Relaxed structures: Lu6AuCd

In Lu6AuCd at 6 GPa, every Lu atom was replaced by Y or Dy. Each began in the structure of Lu6AuCd, and the atoms and the lattice relaxed at 6 GPa within its symmetry.

Y6AuCd (Pm-3), at 6 GPa, relaxed in PBE (VASP):
{"group": "Pm-3", "cell": {"a": 5.868}, "sites": [["Au", "1a", 0, 0, 0], ["Cd", "1b", 0.5, 0.5, 0.5], ["Y", "6f", 0, 0.5, 0.2477]]}

Dy6AuCd (Pm-3), at 6 GPa, spin-polarized, relaxed in PBE (VASP):
{"group": "Pm-3", "cell": {"a": 5.855}, "sites": [["Au", "1a", 0, 0, 0], ["Cd", "1b", 0.5, 0.5, 0.5], ["Dy", "6f", 0, 0.5, 0.2475]]}
